Relaxed structures: Cr3Hf2ZrN6

Hydrostatic pressure was applied to Cr3Hf2ZrN6. The atoms and the lattice relaxed at each pressure.

Cr3Hf2ZrN6 (Amm2), at 8 GPa, spin-polarized, relaxed in PBEsol (VASP):
{"group": "Amm2", "cell": {"a": 4.324, "b": 4.326, "c": 12.798}, "sites": [["Cr", "2a", 0, 0, 0.3356], ["Cr", "2a", 0, 0, 0.9983], ["Cr", "2b", 0.5, 0, 0.5005], ["Hf", "2b", 0.5, 0, 0.165], ["Hf", "2b", 0.5, 0, 0.8426], ["N", "2a", 0, 0, 0.1652], ["N", "2a", 0, 0, 0.4888], ["N", "2a", 0, 0, 0.8378], ["N", "2b", 0.5, 0, 0.0027], ["N", "2b", 0.5, 0, 0.3392], ["N", "2b", 0.5, 0, 0.666], ["Zr", "2a", 0, 0, 0.6584]]}

Cr3Hf2ZrN6 (Amm2), at 12 GPa, spin-polarized, relaxed in PBEsol (VASP):
{"group": "Amm2", "cell": {"a": 4.304, "b": 4.307, "c": 12.745}, "sites": [["Cr", "2a", 0, 0, 0.3351], ["Cr", "2a", 0, 0, 0.9984], ["Cr", "2b", 0.5, 0, 0.5007], ["Hf", "2b", 0.5, 0, 0.1653], ["Hf", "2b", 0.5, 0, 0.8424], ["N", "2a", 0, 0, 0.1652], ["N", "2a", 0, 0, 0.4885], ["N", "2a", 0, 0, 0.8378], ["N", "2b", 0.5, 0, 0.0028], ["N", "2b", 0.5, 0, 0.3394], ["N", "2b", 0.5, 0, 0.666], ["Zr", "2a", 0, 0, 0.6583]]}
